Orthorhombic La2Pt2Zn from first principles

This crystal was derived from La2Ni2Zn (Immm) by replacing Ni by Pt.

Structure relaxed by PBEsol in our DFT code. Relaxed separately: the hybrid HSE06 (our DFT code), the machine-learned potential SevenNet-0 and r2SCAN (our DFT code).

Computing times, on virtual CPUs of a shared AMD EPYC server
Method | k-points | One run
PBEsol (our DFT code) | 10×10×10 | 80 s on 1 CPU
MS-B86bl (VASP) | 10×10×10 | not given
r2SCAN (our DFT code) | 10×10×10 | 45 s on 1 CPU
HSE06 (our DFT code) | 8×8×8 | 38 s on 8 CPUs
SevenNet-0 | n/a | under 1 s on 1 CPU
One run is the wall time to compute the 5-atom cell from scratch, at fixed geometry with those k-points, plus any analysis of its bands, orbitals and charges, which differs between methods.

HSE06 tends to make a metal's bands too wide and its moments too large, so a GGA is often nearer to measurement. The density of states is a broadened average over interpolated bands, and can be 20% or more from the value at the Fermi level itself.

Property | Method and value
Formation energy (eV/atom) | PBEsol gives −0.909, HSE06 gives −1.066, SevenNet-0 gives −0.996, r2SCAN gives −1.016
Volume per atom (Å³) | PBEsol gives 22.03, HSE06 gives 22.85, SevenNet-0 gives 23.35, r2SCAN gives 22.80
Bulk modulus (GPa) | PBEsol gives 103, HSE06 gives 96, SevenNet-0 gives 86, r2SCAN gives 98
Density of states at E_F (states/eV per atom) | PBEsol gives 0.70, HSE06 gives 0.44, r2SCAN gives 0.68
Shear modulus (GPa) | PBEsol gives 31, HSE06 gives 34, SevenNet-0 gives 12, r2SCAN gives 28
Debye temperature from elasticity (K) | PBEsol gives 200, HSE06 gives 210, SevenNet-0 gives 128, r2SCAN gives 192
Highest phonon at Γ (cm⁻¹) | PBEsol gives 181, HSE06 gives 167, SevenNet-0 gives 134, r2SCAN gives 169

It has no band gap in PBEsol. It has none in HSE06 either. LDA in the program GPAW has no result, as it didn't converge within the allowed steps.

At 0 K, PBEsol finds no imaginary vibration at the zone centre, though SevenNet-0 finds a vibration that is very soft or unstable.

The crystal is orthorhombic (Immm). Its primitive cell in POSCAR format:
La2Pt2Zn
1.0
-2.2531 2.8479 4.291
2.2531 -2.8479 4.291
2.2532 2.848 -4.291
Pt Zn La
2 1 2
Direct
0.2537 0 0.2537
0.7463 0 0.7463
0 0.5 0.5
0.3056 0.3056 0
0.6944 0.6944 0